Relaxed structures: TaNb5P6

In TaNb5P6, every P atom was replaced by N, Sb or Bi. Each began in the structure of TaNb5P6, and the atoms and the lattice relaxed within its symmetry.

TaNb5P6 (Cm), relaxed in LDA (VASP):
{"group": "Cm", "cell": {"a": 11.719, "b": 3.303, "c": 9.919, "beta": 106.36}, "sites": [["Nb", "2a", 0.0001, 0.5, 0.8338], ["Nb", "2a", 0.0002, 0.5, 0.4999], ["Nb", "2a", 0.2499, 0, 0.5833], ["Nb", "2a", 0.2501, 0, 0.9165], ["Nb", "2a", 0.2503, 0, 0.2502], ["P", "2a", 0.0822, 0, 0.6942], ["P", "2a", 0.0826, 0, 0.3607], ["P", "2a", 0.0827, 0, 0.0276], ["P", "2a", 0.3322, 0.5, 0.7772], ["P", "2a", 0.3323, 0.5, 0.4442], ["P", "2a", 0.3328, 0.5, 0.1108], ["Ta", "2a", 0.0004, 0.5, 0.1668]]}

TaNb5N6 (Cm), relaxed in r2SCAN (VASP):
{"group": "Cm", "cell": {"a": 10.701, "b": 2.904, "c": 8.715, "beta": 105.75}, "sites": [["N", "2a", 0.0811, 0, 0.3587], ["N", "2a", 0.0814, 0, 0.0287], ["N", "2a", 0.0818, 0, 0.694], ["N", "2a", 0.3317, 0.5, 0.7771], ["N", "2a", 0.3319, 0.5, 0.4444], ["N", "2a", 0.3349, 0.5, 0.1114], ["Nb", "2a", 0, 0.5, 0.8332], ["Nb", "2a", 0.25, 0, 0.5833], ["Nb", "2a", 0.2505, 0, 0.9165], ["Nb", "2a", 0.2515, 0, 0.2508], ["Nb", "2a", 0.5, 0, 0.5003], ["Ta", "2a", 0.001, 0.5, 0.1669]]}

TaNb5N6 (Cm), relaxed in LDA (VASP):
{"group": "Cm", "cell": {"a": 10.586, "b": 2.872, "c": 8.616, "beta": 105.74}, "sites": [["N", "2a", 0.0815, 0, 0.3593], ["N", "2a", 0.0817, 0, 0.0283], ["N", "2a", 0.082, 0, 0.6941], ["N", "2a", 0.3319, 0.5, 0.7772], ["N", "2a", 0.3321, 0.5, 0.4444], ["N", "2a", 0.3344, 0.5, 0.1112], ["Nb", "2a", 0.2499, 0, 0.5833], ["Nb", "2a", 0.2503, 0, 0.9165], ["Nb", "2a", 0.2513, 0, 0.2507], ["Nb", "2a", 0.4999, 0, 0.8331], ["Nb", "2a", 0.5, 0, 0.5003], ["Ta", "2a", 0.0008, 0.5, 0.1668]]}

TaNb5Sb6 (Cm), relaxed in LDA (VASP):
{"group": "Cm", "cell": {"a": 12.595, "b": 3.675, "c": 11.065, "beta": 107.05}, "sites": [["Nb", "2a", 0.0019, 0.5, 0.8342], ["Nb", "2a", 0.002, 0.5, 0.5004], ["Nb", "2a", 0.2513, 0, 0.5838], ["Nb", "2a", 0.2515, 0, 0.2507], ["Nb", "2a", 0.2517, 0, 0.9171], ["Sb", "2a", 0.0807, 0, 0.6937], ["Sb", "2a", 0.081, 0, 0.3604], ["Sb", "2a", 0.0812, 0, 0.0268], ["Sb", "2a", 0.3306, 0.5, 0.7767], ["Sb", "2a", 0.3308, 0.5, 0.4438], ["Sb", "2a", 0.3309, 0.5, 0.1104], ["Ta", "2a", 0.0022, 0.5, 0.1672]]}

TaNb5Bi6 (Cm), relaxed in LDA (VASP):
{"group": "Cm", "cell": {"a": 12.868, "b": 3.784, "c": 11.341, "beta": 107.1}, "sites": [["Bi", "2a", 0.0801, 0, 0.6935], ["Bi", "2a", 0.0804, 0, 0.3602], ["Bi", "2a", 0.0806, 0, 0.0266], ["Bi", "2a", 0.3301, 0.5, 0.7765], ["Bi", "2a", 0.3303, 0.5, 0.4437], ["Bi", "2a", 0.3306, 0.5, 0.1103], ["Nb", "2a", 0.0022, 0.5, 0.8343], ["Nb", "2a", 0.0023, 0.5, 0.5006], ["Nb", "2a", 0.2519, 0, 0.584], ["Nb", "2a", 0.2522, 0, 0.251], ["Nb", "2a", 0.2524, 0, 0.9173], ["Ta", "2a", 0.0026, 0.5, 0.1673]]}
